Relaxed structures: CoNi2

A uniaxial stress strained CoNi2 along [010]. Positive strain is tensile. The atoms and the rest of the lattice relaxed, so that the only stress is the imposed one.

CoNi2 (C2/m), spin-polarized, relaxed in PBEsol (VASP):
{"group": "C2/m", "cell": {"a": 7.715, "b": 3.459, "c": 4.895, "beta": 107.86}, "sites": [["Co", "4i", 0.168, 0, 0.0825], ["Ni", "4i", 0.0016, 0.5, 0.7526], ["Ni", "4i", 0.1686, 0, 0.5846]]}

CoNi2 (C2/m), -1% uniaxial strain along [010], spin-polarized, relaxed in PBEsol (VASP):
{"group": "C2/m", "cell": {"a": 7.746, "b": 3.424, "c": 4.912, "beta": 107.9}, "sites": [["Co", "4i", 0.1682, 0, 0.0825], ["Ni", "4i", 0.0015, 0.5, 0.7526], ["Ni", "4i", 0.1686, 0, 0.5846]]}

CoNi2 (C2/m), -2% uniaxial strain along [010], spin-polarized, relaxed in PBEsol (VASP):
{"group": "C2/m", "cell": {"a": 7.778, "b": 3.39, "c": 4.931, "beta": 107.94}, "sites": [["Co", "4i", 0.1685, 0, 0.0826], ["Ni", "4i", 0.0014, 0.5, 0.7527], ["Ni", "4i", 0.1686, 0, 0.5846]]}

CoNi2 (C2/m), -3% uniaxial strain along [010], spin-polarized, relaxed in PBEsol (VASP):
{"group": "C2/m", "cell": {"a": 7.811, "b": 3.355, "c": 4.95, "beta": 107.97}, "sites": [["Co", "4i", 0.1687, 0, 0.0827], ["Ni", "4i", 0.0013, 0.5, 0.7528], ["Ni", "4i", 0.1686, 0, 0.5846]]}

CoNi2 (C2/m), -3% uniaxial strain along [010], other dimensions held, spin-polarized, relaxed in PBEsol (VASP):
{"group": "C2/m", "cell": {"a": 7.715, "b": 3.355, "c": 4.895, "beta": 107.86}, "sites": [["Co", "4i", 0.1683, 0, 0.0826], ["Ni", "4i", 0.0013, 0.5, 0.7525], ["Ni", "4i", 0.1685, 0, 0.5845]]}
